AgLaY (Cmcm)

AgLaY was modelled from MgLaY (Cmcm) by replacing Mg by Ag.

Method
Structure relaxed by r2SCAN in our DFT code. Relaxed separately: PBEsol (our DFT code).

Computing times, on virtual CPUs of a shared Intel Xeon server
Method | k-points | One run
r2SCAN (our DFT code) | 8×8×7 | 2.5 min on 1 CPU
PBEsol (our DFT code) | 8×8×7 | 95 s on 1 CPU
r2SCAN-L (VASP) | 8×8×7 | not given
HSE06 (our DFT code) | 7×7×6 | 1.8 min on 6 CPUs
HSE03+SOC (our DFT code) | 7×7×6 | 6.3 min on 16 CPUs
One run is the wall time to compute the 6-atom cell from scratch, at fixed geometry with those k-points, plus any analysis of its bands, orbitals and charges, which differs between methods.

In a related crystal, the Drude plasma energy (mean over directions) still moved with a finer grid through the Fermi surface. The plasma energy is the unscreened one, from the bands' slopes on the Fermi surface, which was sampled on a fine grid of its own, and not on the k-mesh. It is not the plasmon's energy, which is shifted by transitions between bands. Among metals that have been measured, Drude fits to optical data mostly come within 10% of such values for simple and noble metals. They are up to about 40% lower for transition metals and their compounds, and lower still for strongly correlated ones. The mean over directions is a root mean square. The resistivity is only the part that phonons cause in a perfect, ordered crystal, by the Boltzmann equation with harmonic phonons and no thermal expansion. In tests, half of 74 compounds measured 1.1 to 2 times r2SCAN's value, or 1.2 to 2.1 times PBEsol's, in part from their defects. A quarter measured more, carbides often several times as much, and a few about a third less than was computed. With a mean free path under about 3 nm a real metal's resistivity begins to saturate. That is left out, and may be why PBEsol puts titanium's and vanadium's about 25% high. Vanadium's is 60% high in r2SCAN, which makes its coupling too strong. The mean over directions is the inverse of the mean conductivity, and is near a polycrystal's value.

Structure
The crystal is orthorhombic (Cmcm). Its primitive cell in POSCAR format:
AgLaY
1.0
2.5945 -6.2727 0
2.5945 6.2727 0
0 0 5.2411
Ag Y La
2 2 2
Direct
0.2415 0.7585 0.25
0.7585 0.2415 0.75
0.6162 0.3838 0.25
0.3838 0.6162 0.75
0.9142 0.0858 0.25
0.0858 0.9142 0.75

Properties
Property | r2SCAN | PBEsol
Formation energy (eV/atom) | −0.184 | −0.176
Volume per atom (Å³) | 28.43 | 26.87
Resistivity from phonons at 300 K (mean over directions), in μΩ cm | 73.5 | 58.3
Drude plasma energy (mean over directions), in eV | 3.24 | 3.37

It has no band gap in r2SCAN, and the states at the Fermi level are mainly Y d and La d. It has none in HSE06 or HSE03+SOC either.

Stability
At 0 K, r2SCAN finds no imaginary vibration in a supercell of 48 atoms.